Relaxed structures: In2VO5

Films of In2VO5 with (001) faces were cut to different thicknesses. Each has the bulk's composition, and bare surfaces. Indices refer to the conventional cell of the ordered crystal (Cmcm). The in-plane lattice was held at the bulk's, and all atoms relaxed.

In2VO5 (Cmcm), spin-polarized, relaxed in r2SCAN+D3(BJ)-ATM:
{"group": "Cmcm", "cell": {"a": 3.788, "b": 10.71, "c": 10.309}, "sites": [["In", "8f", 0, 0.1395, 0.5669], ["O", "4c", 0, 0.2857, 0.75], ["O", "8f", 0, 0.0493, 0.1214], ["O", "8f", 0, 0.2926, 0.0933], ["V", "4c", 0, 0.1664, 0.25]]}

The (001) surface of In2VO5 (Cmcm), 5.1 Å film, spin-polarized, relaxed in r2SCAN:
8
Lattice="5.6917 0.0029 0 -1.2628 3.5721 0 0 0 16.7388" pbc="T T F"
O 1.39 2.501 6.703
In 1.417 0.501 6.754
O 3.911 3.392 7.03
O 2.924 1.034 8.369
V 2.891 3.031 8.369
O 3.911 3.392 9.709
In 1.417 0.501 9.985
O 1.39 2.501 10.035

The (001) surface of In2VO5 (Cmcm), 5.1 Å film, spin-polarized, relaxed in PBEsol:
8
Lattice="5.6943 -0.0001 0 -1.2653 3.579 0 0 0 16.7388" pbc="T T F"
O 1.403 2.509 6.742
In 1.412 0.499 6.782
O 3.886 3.387 7.038
O 2.963 1.048 8.369
V 2.884 3.033 8.369
O 3.886 3.387 9.7
In 1.412 0.499 9.956
O 1.403 2.509 9.997

The (001) surface of In2VO5 (Cmcm), 5.1 Å film, spin-polarized, relaxed in r2SCAN+D3(BJ)-ATM:
8
Lattice="5.6798 -0.0008 0 -1.2625 3.5711 0 0 0 16.7388" pbc="T T F"
O 1.387 2.499 6.708
In 1.414 0.5 6.757
O 3.9 3.387 7.028
O 2.918 1.032 8.369
V 2.881 3.027 8.369
O 3.9 3.387 9.711
In 1.414 0.5 9.982
O 1.387 2.499 10.031

The (001) surface of In2VO5 (Cmcm), 10.3 Å film, spin-polarized, relaxed in r2SCAN:
16
Lattice="5.6917 0.0029 0 -1.2628 3.5721 0 0 0 21.8718" pbc="T T F"
O 2.807 3.002 6.788
O 0.206 2.082 7.102
In 0.166 0.059 7.521
V 1.732 2.622 8.016
O 2.091 0.739 8.309
O 4.042 3.438 9.535
O 1.425 2.513 10.01
In 1.37 0.484 10.521
In 3.058 3.09 11.351
O 3.004 1.062 11.862
O 0.387 0.137 12.337
O 2.338 2.836 13.563
V 2.697 0.953 13.855
In 4.263 3.516 14.351
O 4.223 1.493 14.77
O 1.621 0.573 15.084

The (001) surface of In2VO5 (Cmcm), 10.3 Å film, spin-polarized, relaxed in PBEsol:
16
Lattice="5.6943 -0.0001 0 -1.2653 3.579 0 0 0 21.8718" pbc="T T F"
O 2.765 2.991 6.769
O 0.174 2.075 7.092
In 0.121 0.043 7.528
V 1.687 2.61 7.995
O 2.078 0.735 8.271
O 4.049 3.445 9.545
O 1.438 2.521 9.984
In 1.374 0.486 10.519
In 3.055 3.093 11.353
O 2.992 1.058 11.888
O 0.38 0.134 12.326
O 2.351 2.844 13.601
V 2.742 0.969 13.877
In 4.308 3.536 14.344
O 4.255 1.504 14.78
O 1.664 0.588 15.103

The (001) surface of In2VO5 (Cmcm), 10.3 Å film, spin-polarized, relaxed in r2SCAN+D3(BJ)-ATM:
16
Lattice="5.6798 -0.0008 0 -1.2625 3.5711 0 0 0 21.8718" pbc="T T F"
O 2.831 3.009 6.795
O 0.242 2.094 7.115
In 0.202 0.071 7.523
V 1.766 2.633 8.035
O 2.119 0.749 8.327
O 4.026 3.432 9.527
O 1.414 2.509 10.021
In 1.365 0.483 10.523
In 3.052 3.088 11.349
O 3.003 1.062 11.851
O 0.391 0.138 12.345
O 2.298 2.821 13.545
V 2.651 0.937 13.837
In 4.216 3.499 14.349
O 4.175 1.476 14.757
O 1.587 0.561 15.077

The (001) surface of In2VO5 (Cmcm), 15.4 Å film, spin-polarized, relaxed in r2SCAN+D3(BJ)-ATM:
24
Lattice="5.6798 -0.0008 0 -1.2625 3.5711 0 0 0 27.0047" pbc="T T F"
O 3.149 3.122 6.672
O 0.494 2.183 7.058
In 0.471 0.167 7.53
V 2.058 2.736 7.879
O 2.455 0.868 8.153
O 0.112 0.04 9.578
O 1.991 2.713 9.872
In 1.938 0.685 10.349
In 3.569 3.27 11.435
O 3.501 1.238 11.842
O 0.992 0.351 12.205
V 2.216 0.783 13.502
O 2.023 2.724 13.502
O 0.992 0.351 14.8
O 3.501 1.238 15.163
In 3.569 3.27 15.57
In 1.938 0.685 16.655
O 1.991 2.713 17.133
O 0.112 0.04 17.427
O 2.455 0.868 18.851
V 2.058 2.736 19.126
In 0.471 0.167 19.475
O 0.494 2.183 19.947
O 3.149 3.122 20.332
